Computed properties of VTaC (P21/m)

VTaC was derived from TiTaC (P21/m; itself made from Ti2C by substitution) by replacing Ti by V.

The DFT code relaxed the cell in r2SCAN, with the DFT code's soft PAW datasets, plane waves to 500 eV, Gaussian smearing of 0.1 eV. A copy was also relaxed with the hybrid HSE06.

Computing times, on virtual CPUs of a shared AMD EPYC server
Method | k-points | One run
r2SCAN | 8×13×8 | 63 s on 1 CPU
r2SCAN+SOC | 8×13×8 | 1.8 min on 2 CPUs
HSE06 | 7×11×7 | 50 s on 4 CPUs
PBEsol+DMFT (w2dynamics) | 12×8×8 | not given
One run is the wall time to compute the 6-atom cell from scratch, at fixed geometry with those k-points, plus any analysis of its bands, orbitals and charges, which differs between methods. DMFT's k-points and times are for primitive cells, which can have fewer atoms, and one run covers its bands and all the iterations of its loop.

The formation energy's elemental references include diamond-cubic C. The plasma energy is the unscreened one, from the bands' slopes on the Fermi surface, which was sampled on a fine grid of its own, and not on the k-mesh. It is not the plasmon's energy, which is shifted by transitions between bands. Among metals that have been measured, Drude fits to optical data mostly come within 10% of such values for simple and noble metals. They are up to about 40% lower for transition metals and their compounds, and lower still for strongly correlated ones. The mean over directions is a root mean square. Spin-orbit coupling can matter with Ta: in tests on metals with 5d elements, it lowered the plasma energy by 5% typically and 17% at most. The resistivity is only the part that phonons cause in a perfect, ordered crystal, by the Boltzmann equation with harmonic phonons and no thermal expansion. In tests, half of 74 compounds measured 1.1 to 2 times r2SCAN's value, or 1.2 to 2.1 times PBEsol's, in part from their defects. A quarter measured more, carbides often several times as much, and a few about a third less than was computed. Spin-orbit coupling is left out, and can matter with Ta: in tests with Ta, W, Re, Ir and Pt, leaving it out put the resistivity 4 to 36% low. The mean over directions is the inverse of the mean conductivity, and is near a polycrystal's value. HSE06 tends to make a metal's bands too wide and its moments too large, so a GGA is often nearer to measurement.

The crystal is monoclinic (P21/m). Its primitive cell in POSCAR format:
VTaC
1.0
4.6952 0 0.8683
0 3.0113 0
-0.8472 0 5.1188
C V Ta
2 2 2
Direct
0.5082 0.75 0.2601
0.4918 0.25 0.7399
0.2569 0.75 0.5856
0.7431 0.25 0.4144
0.7581 0.75 0.9078
0.2419 0.25 0.0922

Formation energy (eV/atom): r2SCAN gives −0.604, HSE06 gives −0.644
Volume per atom (Å³): r2SCAN gives 12.43, HSE06 gives 12.27
Resistivity from phonons at 300 K (mean over directions), in μΩ cm: r2SCAN gives 23.8
Drude plasma energy (mean over directions), in eV: r2SCAN gives 2.91

It has no band gap in r2SCAN, and the states at the Fermi level are mainly V d and Ta d. It has none in HSE06 either. Dynamical mean-field theory (PBEsol+DMFT in w2dynamics; U = 4.9 eV and J = 0.64 eV on V d) describes the paramagnet at 600 K. Such results depend on U and J. The paramagnet is a Fermi liquid. It has a mass enhancement of 1.2 and no large unscreened d moment.

At 0 K, r2SCAN finds no imaginary vibration in a supercell of 144 atoms.